Nb2MoCN2 (P-6m2)

Nb2MoCN2 was modelled from W2MoCN2 (P-6m2; itself made from WN by substitution) by replacing W by Nb.

How was it computed?
We optimised the atoms and lattice with plane-wave PBEsol in Quantum ESPRESSO, keeping the symmetry. For comparison we relaxed it with the machine-learned potential PET-OMat-S.

Computing times, on virtual CPUs of a shared server
Method | k-points | One run
PBEsol (Quantum ESPRESSO) | 16×16×5 | 89 s on 2 CPUs
SCAN (GPAW) | 16×16×5 | not given
PET-OMat-S | n/a | under 1 s on 1 CPU
One run is the wall time to compute the 6-atom cell from scratch, at fixed geometry with those k-points, plus any analysis of its bands, orbitals and charges, which differs between methods.

The density of states is a broadened average over interpolated bands, and can be 20% or more from the value at the Fermi level itself. The formation energy's elemental references include diamond-cubic C.

Where are the atoms?
The crystal is hexagonal (P-6m2). Its primitive cell in POSCAR format:
Nb2MoCN2
1.0
2.9296 0 0
-1.4648 2.5371 0
0 0 8.5202
C N Mo Nb
1 2 1 2
Direct
0.6667 0.3333 0
0.6667 0.3333 0.6572
0.6667 0.3333 0.3428
0 0 0.5
0 0 0.833
0 0 0.167

What is known of its stability?
At 0 K, PET-OMat-S finds no imaginary vibration in a supercell of 24 atoms.

What does the calculation predict?
Property | PBEsol | PET-OMat-S
Formation energy (eV/atom) | −0.794 | −0.641
Volume per atom (Å³) | 10.55 | 10.98
Bulk modulus (GPa) | n/a | 310
Density of states at E_F (states/eV per atom) | 0.31 | n/a

It has no band gap in PBEsol, and the states at the Fermi level are mainly Nb d and Mo d.